Relaxed structures: Si6C5Ge

One point defect at a time was put into Si6C5Ge: C vacancy (site 1 of 3); Ge-on-C antisite (site 1 of 3); C vacancy (site 3 of 3). The perfect cell has 48 atoms. Its lattice was held, and the atoms relaxed.

A neutral Ge-on-C antisite (site 1 of 3) in Si6C5Ge (Pmm2), 48-atom cell, relaxed in r2SCAN:
48
Lattice="-6.25 0 -4.5307 6.25 0 -4.5307 0 -9.8535 0" pbc="T T T"
Si -1.709 -0.03 -7.585
Si 1.709 -0.03 -7.585
C -1.642 -8.031 -6.939
C 1.642 -8.031 -6.939
C -1.595 -4.886 -6.882
C 1.595 -4.886 -6.882
C -1.584 -1.866 -6.872
C 1.584 -1.866 -6.872
Si 0 -8.098 -6.087
Si 0 -4.762 -5.857
Si -3.1 -1.952 -5.764
Si 0 -1.998 -5.843
Si 3.1 -1.952 -5.764
Si -3.067 -7.908 -5.694
Si 3.067 -7.908 -5.694
Si -3.1 -4.893 -5.685
Si 3.1 -4.893 -5.685
Ge 0 -0.046 -4.752
C -3.17 -6.416 -4.554
C 3.17 -6.416 -4.554
C -3.092 -3.386 -4.562
C 0 -3.358 -4.569
C 3.092 -3.386 -4.562
Ge 0 -6.54 -4.546
Ge -2.785 -0.02 -4.535
Ge 2.785 -0.02 -4.535
Si -4.696 -6.452 -3.482
Si 4.696 -6.452 -3.482
Si -4.659 -3.369 -3.496
Si 4.659 -3.369 -3.496
Si -1.555 -3.355 -3.444
Si 1.555 -3.355 -3.444
Si -1.782 -6.49 -3.266
Si 1.782 -6.49 -3.266
Si -1.232 -9.849 -2.722
Si 1.232 -9.849 -2.722
C -1.595 -4.884 -2.249
C 1.595 -4.884 -2.249
C -1.542 -1.866 -2.232
C 1.542 -1.866 -2.232
C -1.594 -8.022 -2.144
C 1.594 -8.022 -2.144
Si 0 -4.918 -1.171
Si 0 -1.995 -1.156
Si 0 -7.867 -1.129
C 0 -6.4 -0.006
C 0 -3.44 -0.011
Ge 0 -0.009 -0.012

A neutral Ge-on-C antisite (site 1 of 3) in Si6C5Ge (Pmm2), 48-atom cell, relaxed in PBEsol:
48
Lattice="-6.1724 0 -4.5283 6.1724 0 -4.5283 0 -9.9237 0" pbc="T T T"
Si -1.714 -0.032 -7.529
Si 1.714 -0.032 -7.529
C -1.627 -8.076 -6.951
C 1.627 -8.076 -6.951
C -1.577 -4.919 -6.883
C 1.577 -4.919 -6.883
C -1.559 -1.892 -6.876
C 1.559 -1.892 -6.876
Si 0 -8.161 -6.087
Si 0 -4.793 -5.853
Si -3.059 -1.989 -5.76
Si 0 -2.017 -5.83
Si 3.059 -1.989 -5.76
Si -3.021 -7.941 -5.686
Si 3.021 -7.941 -5.686
Si -3.058 -4.926 -5.683
Si 3.058 -4.926 -5.683
Ge 0 -0.047 -4.716
C -3.131 -6.448 -4.557
C 3.131 -6.448 -4.557
C -3.054 -3.419 -4.561
C 0 -3.39 -4.568
C 3.054 -3.419 -4.561
Ge -2.758 -0.021 -4.578
Ge 2.758 -0.021 -4.578
Ge 0 -6.59 -4.55
Si -4.642 -6.487 -3.475
Si 4.642 -6.487 -3.475
Si -4.604 -3.399 -3.492
Si 4.604 -3.399 -3.492
Si -1.535 -3.386 -3.442
Si 1.535 -3.386 -3.442
Si -1.769 -6.528 -3.254
Si 1.769 -6.528 -3.254
Si -1.301 -9.922 -2.699
Si 1.301 -9.922 -2.699
C -1.575 -4.914 -2.252
C 1.575 -4.914 -2.252
C -1.525 -1.887 -2.242
C 1.525 -1.887 -2.242
C -1.577 -8.075 -2.149
C 1.577 -8.075 -2.149
Si 0 -4.952 -1.175
Si 0 -2.02 -1.157
Si 0 -7.907 -1.131
C 0 -6.437 -0.014
C 0 -3.471 -0.017
Ge 0 -0.007 -0.014

A neutral C vacancy (site 3 of 3) in Si6C5Ge (Pmm2), 48-atom cell, relaxed in r2SCAN:
{"group": "Amm2", "cell": {"a": 9.853, "b": 12.5, "c": 9.061}, "sites": [["C", "2b", 0.5, 0, 0.3782], ["C", "4c", 0.1866, 0, 0.372], ["C", "4c", 0.2276, 0, 0.8817], ["C", "4e", 0.5, 0.2375, 0.878], ["C", "8f", 0.1862, 0.2499, 0.8758], ["C", "8f", 0.3444, 0.1265, 0.6174], ["C", "8f", 0.3479, 0.1283, 0.1353], ["Ge", "4d", 0, 0.1061, 0.6525], ["Ge", "4d", 0, 0.1257, 0.1209], ["Si", "2a", 0, 0, 0.437], ["Si", "2a", 0, 0, 0.9289], ["Si", "4c", 0.3398, 0, 0.5006], ["Si", "4c", 0.3678, 0, 0.0241], ["Si", "4d", 0, 0.2359, 0.4545], ["Si", "4e", 0.5, 0.1109, 0.7347], ["Si", "4e", 0.5, 0.1322, 0.2593], ["Si", "8f", 0.1977, 0.126, 0.2569], ["Si", "8f", 0.2104, 0.1219, 0.7648], ["Si", "8f", 0.3422, 0.2464, 0.0047]]}

A neutral C vacancy (site 3 of 3) in Si6C5Ge (Pmm2), 48-atom cell, relaxed in PBEsol:
{"group": "Amm2", "cell": {"a": 9.924, "b": 12.345, "c": 9.057}, "sites": [["C", "2b", 0.5, 0, 0.3788], ["C", "4c", 0.1882, 0, 0.3738], ["C", "4c", 0.2254, 0, 0.8823], ["C", "4e", 0.5, 0.2362, 0.8781], ["C", "8f", 0.1868, 0.2498, 0.8769], ["C", "8f", 0.3455, 0.1266, 0.6183], ["C", "8f", 0.3485, 0.128, 0.1357], ["Ge", "4d", 0, 0.1074, 0.6514], ["Ge", "4d", 0, 0.1247, 0.1228], ["Si", "2a", 0, 0, 0.4327], ["Si", "2a", 0, 0, 0.9249], ["Si", "4c", 0.3406, 0, 0.5008], ["Si", "4c", 0.3672, 0, 0.0228], ["Si", "4d", 0, 0.2362, 0.451], ["Si", "4e", 0.5, 0.1098, 0.7366], ["Si", "4e", 0.5, 0.1323, 0.2596], ["Si", "8f", 0.199, 0.1257, 0.2572], ["Si", "8f", 0.2107, 0.1224, 0.7637], ["Si", "8f", 0.3428, 0.2462, 0.0045]]}
